Relaxed structures: SnIn2GeP4

Biaxial strain was applied to SnIn2GeP4 in the (001) plane. Positive strain is tensile. Indices refer to the conventional cell of the ordered crystal (Fmm2). The atoms and the rest of the lattice relaxed, so that the only stress is the imposed one.

SnIn2GeP4 (Fmm2), relaxed in PBEsol (VASP):
{"group": "Fmm2", "cell": {"a": 7.936, "b": 9.425, "c": 10.03}, "sites": [["Ge", "4a", 0, 0, 0.7466], ["In", "8b", 0.25, 0.25, 0.4981], ["P", "8c", 0, 0.228, 0.655], ["P", "8d", 0.2412, 0, 0.8845], ["Sn", "4a", 0, 0, 0.2175]]}

SnIn2GeP4 (Fmm2), -3% biaxial strain in the (001) plane, relaxed in r2SCAN (VASP):
{"group": "Fmm2", "cell": {"a": 7.723, "b": 9.111, "c": 10.754}, "sites": [["Ge", "4a", 0, 0, 0.7502], ["In", "8b", 0.25, 0.25, 0.0006], ["P", "8c", 0, 0.2241, 0.6523], ["P", "8d", 0.243, 0, 0.8812], ["Sn", "4a", 0, 0, 0.2207]]}

SnIn2GeP4 (Fmm2), -3% biaxial strain in the (001) plane, relaxed in PBEsol (VASP):
{"group": "Fmm2", "cell": {"a": 7.698, "b": 9.142, "c": 10.578}, "sites": [["Ge", "4a", 0, 0, 0.2508], ["In", "8b", 0.25, 0.25, 0.0008], ["P", "8c", 0, 0.2264, 0.3468], ["P", "8d", 0.2435, 0, 0.1174], ["Sn", "4a", 0, 0, 0.78]]}

SnIn2GeP4 (Fmm2), -1.5% biaxial strain in the (001) plane, relaxed in r2SCAN (VASP):
{"group": "Fmm2", "cell": {"a": 7.842, "b": 9.252, "c": 10.519}, "sites": [["Ge", "4a", 0, 0, 0.2512], ["In", "8b", 0.25, 0.25, 0.4995], ["P", "8c", 0, 0.2249, 0.3471], ["P", "8d", 0.2418, 0, 0.1182], ["Sn", "4a", 0, 0, 0.7802]]}

SnIn2GeP4 (Fmm2), -1.5% biaxial strain in the (001) plane, relaxed in PBEsol (VASP):
{"group": "Fmm2", "cell": {"a": 7.817, "b": 9.284, "c": 10.306}, "sites": [["Ge", "4a", 0, 0, 0.7477], ["In", "8b", 0.25, 0.25, 0.4988], ["P", "8c", 0, 0.2273, 0.6541], ["P", "8d", 0.2423, 0, 0.8835], ["Sn", "4a", 0, 0, 0.2187]]}

SnIn2GeP4 (Fmm2), +1.5% biaxial strain in the (001) plane, relaxed in r2SCAN (VASP):
{"group": "Fmm2", "cell": {"a": 8.081, "b": 9.534, "c": 10.058}, "sites": [["Ge", "4a", 0, 0, 0.253], ["In", "8b", 0.25, 0.25, 0.0002], ["P", "8c", 0, 0.2257, 0.3463], ["P", "8d", 0.2394, 0, 0.1165], ["Sn", "4a", 0, 0, 0.7817]]}

SnIn2GeP4 (Fmm2), +1.5% biaxial strain in the (001) plane, relaxed in PBEsol (VASP):
{"group": "Fmm2", "cell": {"a": 8.055, "b": 9.566, "c": 9.745}, "sites": [["Ge", "4a", 0, 0, 0.2542], ["In", "8b", 0.25, 0.25, 0.003], ["P", "8c", 0, 0.2285, 0.3444], ["P", "8d", 0.2399, 0, 0.1142], ["Sn", "4a", 0, 0, 0.7836]]}

SnIn2GeP4 (Fmm2), +3% biaxial strain in the (001) plane, relaxed in r2SCAN (VASP):
{"group": "Fmm2", "cell": {"a": 8.2, "b": 9.675, "c": 9.821}, "sites": [["Ge", "4a", 0, 0, 0.7465], ["In", "8b", 0.25, 0.25, 0.4991], ["P", "8c", 0, 0.2259, 0.6538], ["P", "8d", 0.2381, 0, 0.8845], ["Sn", "4a", 0, 0, 0.2177]]}

SnIn2GeP4 (Fmm2), +3% biaxial strain in the (001) plane, relaxed in PBEsol (VASP):
{"group": "Fmm2", "cell": {"a": 8.174, "b": 9.708, "c": 9.44}, "sites": [["Ge", "4a", 0, 0, 0.7454], ["In", "8b", 0.25, 0.25, 0.4955], ["P", "8c", 0, 0.2288, 0.6563], ["P", "8d", 0.2386, 0, 0.8874], ["Sn", "4a", 0, 0, 0.2152]]}

SnIn2GeP4 (Fmm2), +3% biaxial strain in the (001) plane, other dimensions held, relaxed in r2SCAN (VASP):
{"group": "Fmm2", "cell": {"a": 8.2, "b": 9.675, "c": 10.288}, "sites": [["Ge", "4a", 0, 0, 0.747], ["In", "8b", 0.25, 0.25, 0.0014], ["P", "8c", 0, 0.2241, 0.6518], ["P", "8d", 0.2376, 0, 0.8826], ["Sn", "4a", 0, 0, 0.2206]]}

SnIn2GeP4 (Fmm2), +3% biaxial strain in the (001) plane, other dimensions held, relaxed in PBEsol (VASP):
{"group": "Fmm2", "cell": {"a": 8.174, "b": 9.708, "c": 10.03}, "sites": [["Ge", "4a", 0, 0, 0.254], ["In", "8b", 0.25, 0.25, 0.0009], ["P", "8c", 0, 0.227, 0.3466], ["P", "8d", 0.2383, 0, 0.1155], ["Sn", "4a", 0, 0, 0.7808]]}
